Relaxed structures: PtCu

The amount of Ag in PtCu was varied, by putting it in place of one Pt atom in cells of 32, 16 and 8 atoms. In each cell the atoms and the lattice relaxed.

Ag substituting for Pt in PtCu (R-3m), 6.25% Ag, relaxed in r2SCAN (VASP):
{"group": "R-3m", "cell": {"a": 10.926, "c": 12.723}, "sites": [["Ag", "3a", 0, 0, 0], ["Cu", "3b", 0, 0, 0.5], ["Cu", "9d", 0, 0.5, 0.5], ["Cu", "18g", 0, 0.2488, 0.5], ["Cu", "18h", 0.0848, 0.1696, 0.1668], ["Pt", "9e", 0, 0.5, 0], ["Pt", "18f", 0, 0.2517, 0], ["Pt", "18h", 0.0833, 0.1665, 0.6674]]}

Ag substituting for Pt in PtCu (R-3m), 6.25% Ag, relaxed in PBEsol (VASP):
{"group": "R-3m", "cell": {"a": 10.837, "c": 12.688}, "sites": [["Ag", "3a", 0, 0, 0], ["Cu", "3b", 0, 0, 0.5], ["Cu", "9d", 0, 0.5, 0.5], ["Cu", "18g", 0, 0.249, 0.5], ["Cu", "18h", 0.0846, 0.1691, 0.1667], ["Pt", "9e", 0, 0.5, 0], ["Pt", "18f", 0, 0.2516, 0], ["Pt", "18h", 0.0833, 0.1666, 0.6673]]}

Ag substituting for Pt in PtCu (R-3m), 12.5% Ag, relaxed in r2SCAN (VASP):
{"group": "R-3m", "cell": {"a": 5.461, "c": 25.564}, "sites": [["Ag", "3a", 0, 0, 0], ["Cu", "6c", 0, 0, 0.2505], ["Cu", "18h", 0.0046, 0.5023, 0.2496], ["Pt", "3b", 0, 0, 0.5], ["Pt", "9d", 0, 0.5, 0.5], ["Pt", "9e", 0, 0.5, 0]]}

Ag substituting for Pt in PtCu (R-3m), 12.5% Ag, relaxed in PBEsol (VASP):
{"group": "R-3m", "cell": {"a": 5.418, "c": 25.471}, "sites": [["Ag", "3a", 0, 0, 0], ["Cu", "6c", 0, 0, 0.2505], ["Cu", "18h", 0.0037, 0.5018, 0.2496], ["Pt", "3b", 0, 0, 0.5], ["Pt", "9d", 0, 0.5, 0.5], ["Pt", "9e", 0, 0.5, 0]]}

Ag substituting for Pt in PtCu (R-3m), 25% Ag, relaxed in r2SCAN (VASP):
{"group": "R-3m", "cell": {"a": 5.497, "c": 12.719}, "sites": [["Ag", "3a", 0, 0, 0], ["Cu", "3b", 0, 0, 0.5], ["Cu", "9d", 0, 0.5, 0.5], ["Pt", "9e", 0, 0.5, 0]]}

Ag substituting for Pt in PtCu (R-3m), 25% Ag, relaxed in PBEsol (VASP):
{"group": "R-3m", "cell": {"a": 5.445, "c": 12.695}, "sites": [["Ag", "3a", 0, 0, 0], ["Cu", "3b", 0, 0, 0.5], ["Cu", "9d", 0, 0.5, 0.5], ["Pt", "9e", 0, 0.5, 0]]}

Ag substituting for Pt in PtCu (R-3m), 25% Ag, relaxed in revPBE (SIESTA):
{"group": "R-3m", "cell": {"a": 5.555, "c": 13.053}, "sites": [["Ag", "3a", 0, 0, 0], ["Cu", "3b", 0, 0, 0.5], ["Cu", "9d", 0, 0.5, 0.5], ["Pt", "9e", 0, 0.5, 0]]}
